Relaxed structures: In3Ga2AlP6

In In3Ga2AlP6, one Ga atom in 6 (site 2 of 2) was replaced by Zn or Pb. All runs used one cell of 36 atoms, in which the atoms and the lattice relaxed.

In3Ga2AlP6 (Cm), relaxed in r2SCAN (VASP):
{"group": "Cm", "cell": {"a": 13.355, "b": 4.014, "c": 11.361, "beta": 115.35}, "sites": [["Al", "2a", 0.0001, 0, 0.0003], ["Ga", "2a", 0.167, 0.5, 0.3334], ["Ga", "2a", 0.3334, 0, 0.6663], ["In", "2a", 0.0008, 0, 0.4998], ["In", "2a", 0.1675, 0.5, 0.8332], ["In", "2a", 0.3341, 0, 0.1663], ["P", "2a", 0.0067, 0.5, 0.1231], ["P", "2a", 0.1587, 0, 0.9603], ["P", "2a", 0.1732, 0, 0.4567], ["P", "2a", 0.3259, 0.5, 0.2935], ["P", "2a", 0.3401, 0.5, 0.7902], ["P", "2a", 0.4925, 0, 0.6269]]}

In3Ga2AlP6 (Cm), relaxed in PBEsol (Quantum ESPRESSO):
{"group": "Cm", "cell": {"a": 13.299, "b": 4.002, "c": 11.32, "beta": 115.3}, "sites": [["Al", "2a", 0.4996, 0.5, 0.0003], ["Ga", "2a", 0.1669, 0.5, 0.3337], ["Ga", "2a", 0.3331, 0, 0.6663], ["In", "2a", 0.0009, 0, 0.4998], ["In", "2a", 0.1676, 0.5, 0.8331], ["In", "2a", 0.3342, 0, 0.1664], ["P", "2a", 0.0069, 0.5, 0.1236], ["P", "2a", 0.159, 0, 0.9602], ["P", "2a", 0.1733, 0, 0.4567], ["P", "2a", 0.326, 0.5, 0.2935], ["P", "2a", 0.3399, 0.5, 0.7897], ["P", "2a", 0.4926, 0, 0.6268]]}

Zn substituting for Ga (site 2 of 2) in In3Ga2AlP6 (Cm), 1 in 6, relaxed in r2SCAN (VASP):
36
Lattice="6.683 -6.0197 -0.001 6.683 6.0197 -0.001 -4.8688 0 10.2425" pbc="T T T"
Al 6.708 -2.013 0.013
Al 13.364 0 0
Al 6.708 2.013 0.013
P 4.382 -1.998 0.407
P 11.046 0 0.415
P 4.382 1.998 0.407
In 10.287 -2.018 1.71
In 3.619 0 1.732
In 10.287 2.018 1.71
P 7.796 -2.014 2.15
P 1.105 0 2.153
P 7.796 2.014 2.15
Ga 7.291 -4 3.396
Zn 7.309 0 3.402
Ga 7.291 4 3.396
P 4.966 -4.013 3.822
P 4.988 0 3.817
P 4.966 4.013 3.822
In 4.22 -1.989 5.104
In 10.89 0 5.129
In 4.22 1.989 5.104
P 1.712 -2.016 5.566
P 8.399 0 5.566
P 1.712 2.016 5.566
Ga 7.901 -1.982 6.823
Ga 1.221 0 6.827
Ga 7.901 1.982 6.823
P 5.573 -2.007 7.226
P -1.1 0 7.235
P 5.573 2.007 7.226
In 4.836 -4.014 8.539
In 4.843 0 8.537
In 4.836 4.014 8.539
P 2.323 -4.015 8.982
P 2.331 0 8.986
P 2.323 4.015 8.982

Zn substituting for Ga (site 2 of 2) in In3Ga2AlP6 (Cm), 1 in 6, relaxed in PBEsol (Quantum ESPRESSO):
36
Lattice="6.6532 -5.996 -0.0001 6.6532 5.996 -0.0001 -4.8458 0 10.2" pbc="T T T"
Al 6.685 -2.004 0.015
Al 0.003 0 0
Al 6.685 2.004 0.015
P 4.36 -1.989 0.408
P 10.993 0 0.418
P 4.36 1.989 0.408
In 10.239 -2.012 1.705
In 3.603 0 1.731
In 10.239 2.012 1.705
P 1.102 0 2.149
P 7.761 -1.996 2.153
P 7.761 1.996 2.153
Ga 7.26 -3.983 3.38
Zn 7.283 0 3.393
Ga 7.26 3.983 3.38
P 4.942 -3.997 3.809
P 4.978 0 3.802
P 4.942 3.997 3.809
In 4.199 -1.979 5.083
In 10.839 0 5.111
In 4.199 1.979 5.083
P 1.703 -2.007 5.541
P 8.357 0 5.535
P 1.703 2.007 5.541
Ga 7.868 -1.975 6.792
Ga 1.219 0 6.795
Ga 7.868 1.975 6.792
P 5.547 -1.999 7.197
P -1.096 0 7.206
P 5.547 1.999 7.197
In 4.814 -3.998 8.506
In 4.823 0 8.503
In 4.814 3.998 8.506
P 2.313 -3.998 8.94
P 2.323 0 8.944
P 2.313 3.998 8.94

Pb substituting for Ga (site 2 of 2) in In3Ga2AlP6 (Cm), 1 in 6, spin-polarized, relaxed in r2SCAN (VASP):
36
Lattice="6.7048 -6.0887 0.0084 6.7048 6.0887 0.0084 -4.8703 0 10.3703" pbc="T T T"
Al 13.382 0 0.017
P 4.411 -2 0.395
P 11.061 0 0.432
P 4.411 2 0.395
In 3.698 -4.016 1.706
In 3.603 0 1.706
In 3.698 4.016 1.706
P 7.88 -2.286 2.03
P 7.88 2.286 2.03
P 1.085 0 2.171
Pb 7.402 0 3.438
Ga 0.595 -1.973 3.464
Ga 0.595 1.973 3.464
P 4.968 -4.062 3.883
P 4.788 0 3.912
P 4.968 4.062 3.883
In 4.221 -2.059 5.221
In -2.4 0 5.222
In 4.221 2.059 5.221
P 1.703 -2.043 5.654
P 1.703 2.043 5.654
P 8.544 0 5.905
Ga 1.237 0 6.928
Ga 1.207 -4.041 6.978
Ga 1.207 4.041 6.978
P 5.578 -2.03 7.344
P 5.578 2.03 7.344
P -1.08 0 7.352
In 4.872 -4.062 8.657
In 4.876 0 8.653
In 4.872 4.062 8.657
P 2.342 -4.068 9.108
P 2.364 0 9.101
P 2.342 4.068 9.108
Al 1.85 -2.054 10.321
Al 1.85 2.054 10.321

Pb substituting for Ga (site 2 of 2) in In3Ga2AlP6 (Cm), 1 in 6, spin-polarized, relaxed in PBEsol (Quantum ESPRESSO):
36
Lattice="6.6771 -6.0694 0.0076 6.6771 6.0694 0.0076 -4.8513 0 10.3216" pbc="T T T"
P 4.388 -1.994 0.396
P 11.012 0 0.43
P 4.388 1.994 0.396
In 3.683 -4.006 1.699
In 3.585 0 1.698
In 3.683 4.006 1.699
P 7.849 -2.273 2.036
P 7.849 2.273 2.036
P 1.082 0 2.163
Pb 7.364 0 3.411
Ga 0.597 -1.964 3.455
Ga 0.597 1.964 3.455
P 4.947 -4.048 3.866
P 4.771 0 3.895
P 4.947 4.048 3.866
In 4.203 -2.054 5.198
In -2.395 0 5.192
In 4.203 2.054 5.198
P 1.697 -2.032 5.628
P 1.697 2.032 5.628
P 8.499 0 5.851
Ga 1.205 -4.025 6.935
Ga 1.23 0 6.894
Ga 1.205 4.025 6.935
P 5.555 -2.023 7.31
P -1.083 0 7.317
P 5.555 2.023 7.31
In 4.849 -4.049 8.615
In 4.853 0 8.61
In 4.849 4.049 8.615
P 2.333 -4.055 9.058
P 2.353 0 9.054
P 2.333 4.055 9.058
Al 1.846 -2.044 10.271
Al 8.481 0 10.335
Al 1.846 2.044 10.271
